Relaxed structures: LaGaN2

In LaGaN2, a fraction x of the La atoms was replaced by Y. Every composition used one cell of 12 atoms with 3 of these sites, and the atoms and the lattice relaxed.

LaGaN2 (P3121), relaxed in SOGGA (VASP):
{"group": "P3_121", "cell": {"a": 5.628, "c": 6.471}, "sites": [["Ga", "3b", 0, 0.413, "1/6"], ["La", "3a", 0, 0.3478, "2/3"], ["N", "6c", 0.1015, 0.6895, 0.9453]]}

La2YGa3N6 (C2), relaxed in PBEsol (VASP):
{"group": "C2", "cell": {"a": 9.633, "b": 5.595, "c": 6.442, "beta": 90.59}, "sites": [["Ga", "2a", 0, 0.5867, 0], ["Ga", "4c", 0.2047, 0.2022, 0.3332], ["La", "4c", 0.176, 0.1719, 0.8231], ["N", "4c", 0.0479, 0.3766, 0.2363], ["N", "4c", 0.1585, 0.7397, 0.889], ["N", "4c", 0.1923, 0.8901, 0.4491], ["Y", "2b", 0, 0.6524, 0.5]]}

La2YGa3N6 (C2), relaxed in r2SCAN (VASP):
{"group": "C2", "cell": {"a": 9.691, "b": 5.631, "c": 6.475, "beta": 90.65}, "sites": [["Ga", "2a", 0, 0.5862, 0], ["Ga", "4c", 0.2055, 0.2031, 0.3339], ["La", "4c", 0.1755, 0.1718, 0.8241], ["N", "4c", 0.0494, 0.3763, 0.2353], ["N", "4c", 0.1575, 0.7382, 0.8873], ["N", "4c", 0.1928, 0.8911, 0.4485], ["Y", "2b", 0, 0.6527, 0.5]]}

La2YGa3N6 (C2), relaxed in SOGGA (VASP):
{"group": "C2", "cell": {"a": 9.609, "b": 5.582, "c": 6.419, "beta": 90.63}, "sites": [["Ga", "2b", 0, 0.5869, 0.5], ["Ga", "4c", 0.2048, 0.2023, 0.8334], ["La", "4c", 0.1759, 0.172, 0.3235], ["N", "4c", 0.0482, 0.3762, 0.7359], ["N", "4c", 0.1582, 0.7398, 0.3883], ["N", "4c", 0.1924, 0.8901, 0.9488], ["Y", "2a", 0, 0.6522, 0]]}

LaY2Ga3N6 (C2), relaxed in PBEsol (VASP):
{"group": "C2", "cell": {"a": 9.627, "b": 5.452, "c": 6.408, "beta": 90.28}, "sites": [["Ga", "2b", 0, 0.394, 0.5], ["Ga", "4c", 0.2057, 0.7951, 0.1583], ["La", "2a", 0, 0.3554, 0], ["N", "4c", 0.0475, 0.6529, 0.2891], ["N", "4c", 0.1559, 0.2307, 0.6145], ["N", "4c", 0.2179, 0.1338, 0.0869], ["Y", "4c", 0.1701, 0.8128, 0.637]]}

LaY2Ga3N6 (C2), relaxed in r2SCAN (VASP):
{"group": "C2", "cell": {"a": 9.689, "b": 5.481, "c": 6.442, "beta": 90.38}, "sites": [["Ga", "2b", 0, 0.3964, 0.5], ["Ga", "4c", 0.2062, 0.7946, 0.1593], ["La", "2a", 0, 0.354, 0], ["N", "4c", 0.0481, 0.653, 0.289], ["N", "4c", 0.1557, 0.2325, 0.6136], ["N", "4c", 0.2184, 0.1313, 0.0847], ["Y", "4c", 0.1702, 0.8135, 0.6386]]}

LaY2Ga3N6 (C2), relaxed in SOGGA (VASP):
{"group": "C2", "cell": {"a": 9.605, "b": 5.438, "c": 6.389, "beta": 90.27}, "sites": [["Ga", "2b", 0, 0.3942, 0.5], ["Ga", "4c", 0.2057, 0.795, 0.1583], ["La", "2a", 0, 0.3552, 0], ["N", "4c", 0.0476, 0.6529, 0.2891], ["N", "4c", 0.1559, 0.2312, 0.6146], ["N", "4c", 0.2176, 0.1334, 0.0865], ["Y", "4c", 0.1703, 0.8129, 0.6374]]}

YGaN2 (P3121), relaxed in PBEsol (VASP):
{"group": "P3_121", "cell": {"a": 5.446, "c": 6.341}, "sites": [["Ga", "3b", 0, 0.4028, "1/6"], ["N", "6c", 0.0739, 0.6741, 0.935], ["Y", "3a", 0, 0.3563, "2/3"]]}

YGaN2 (P3121), relaxed in r2SCAN (VASP):
{"group": "P3_121", "cell": {"a": 5.475, "c": 6.37}, "sites": [["Ga", "3b", 0, 0.4041, "1/6"], ["N", "6c", 0.0761, 0.6753, 0.9356], ["Y", "3a", 0, 0.3554, "2/3"]]}

YGaN2 (P3121), relaxed in SOGGA (VASP):
{"group": "P3_121", "cell": {"a": 5.435, "c": 6.32}, "sites": [["Ga", "3b", 0, 0.4029, "1/6"], ["N", "6c", 0.0744, 0.6747, 0.9354], ["Y", "3a", 0, 0.3563, "2/3"]]}
